Relaxed structures: Hf3TiN4

In Hf3TiN4, one N atom in 16 (next to 6 Hf) was replaced by C or S. All runs used one cell of 32 atoms, in which the atoms and the lattice relaxed.

C substituting for N (next to 6 Hf) in Hf3TiN4 (R-3m), 1 in 16, relaxed in PBE (VASP):
{"group": "R3m", "cell": {"a": 6.355, "c": 30.86}, "sites": [["C", "3a", 0, 0, 0.3762], ["Hf", "3a", 0, 0, 0], ["Hf", "3a", 0, 0, 0.2472], ["Hf", "3a", 0, 0, 0.7529], ["Hf", "9b", 0, 0.5, 0.2468], ["Hf", "9b", 0.0022, 0.5011, 0.0002], ["Hf", "9b", 0.1678, 0.3356, 0.0859], ["N", "3a", 0, 0, 0.1277], ["N", "3a", 0, 0, 0.6232], ["N", "3a", 0, 0, 0.8727], ["N", "9b", 0, 0.5, 0.3763], ["N", "9b", 0.0002, 0.5001, 0.8727], ["N", "9b", 0.0015, 0.5008, 0.6234], ["N", "9b", 0.1675, 0.335, 0.4608], ["Ti", "3a", 0, 0, 0.5], ["Ti", "9b", 0.1669, 0.3338, 0.8338]]}

S substituting for N (next to 6 Hf) in Hf3TiN4 (R-3m), 1 in 16, relaxed in PBE (VASP):
{"group": "R3m", "cell": {"a": 6.399, "c": 31.233}, "sites": [["Hf", "3a", 0, 0, 0.2531], ["Hf", "3a", 0, 0, 0.5], ["Hf", "3a", 0, 0, 0.7479], ["Hf", "9b", 0.0267, 0.5133, 0.5035], ["Hf", "9b", 0.1669, 0.3337, 0.5865], ["Hf", "9b", 0.1753, 0.3507, 0.0764], ["N", "3a", 0, 0, 0.3685], ["N", "3a", 0, 0, 0.6267], ["N", "3a", 0, 0, 0.8817], ["N", "9b", 0.0001, 0.5, 0.8772], ["N", "9b", 0.0019, 0.5009, 0.3721], ["N", "9b", 0.0037, 0.5019, 0.123], ["N", "9b", 0.1672, 0.3343, 0.9603], ["S", "3a", 0, 0, 0.1247], ["Ti", "3a", 0, 0, 0.9992], ["Ti", "9b", 0.169, 0.3381, 0.3337]]}
